Relaxed structures: VMoB4

In VMoB4, one V atom in 4 was replaced by Ti, Nb or W. All runs used one cell of 24 atoms, in which the atoms and the lattice relaxed.

Ti substituting for V in VMoB4 (Pmmm), 1 in 4, relaxed in PBEsol:
{"group": "Fmmm", "cell": {"a": 6.221, "b": 10.496, "c": 12.114}, "sites": [["B", "16k", 0.25, 0.1641, 0.25], ["B", "16o", 0.248, 0.1646, 0.5], ["B", "32p", 0.2479, 0.0813, 0.3747], ["Mo", "16m", 0, 0.2487, 0.1253], ["Ti", "4a", 0, 0, 0], ["V", "4b", 0, 0, 0.5], ["V", "8i", 0, 0, 0.2487]]}

Nb substituting for V in VMoB4 (Pmmm), 1 in 4, relaxed in PBEsol:
{"group": "Fmmm", "cell": {"a": 6.274, "b": 10.521, "c": 12.14}, "sites": [["B", "16k", 0.25, 0.1646, 0.25], ["B", "16o", 0.2445, 0.1656, 0.5], ["B", "32p", 0.2432, 0.0818, 0.3738], ["Mo", "16m", 0, 0.2484, 0.1255], ["Nb", "4a", 0, 0, 0], ["V", "4b", 0, 0, 0.5], ["V", "8i", 0, 0, 0.2482]]}

W substituting for V in VMoB4 (Pmmm), 1 in 4, relaxed in PBEsol:
{"group": "Fmmm", "cell": {"a": 6.261, "b": 10.496, "c": 12.11}, "sites": [["B", "16k", 0.25, 0.1645, 0.25], ["B", "16o", 0.2456, 0.165, 0.5], ["B", "32p", 0.2447, 0.0817, 0.374], ["Mo", "16m", 0, 0.2494, 0.1251], ["V", "4b", 0, 0, 0.5], ["V", "8i", 0, 0, 0.2491], ["W", "4a", 0, 0, 0]]}
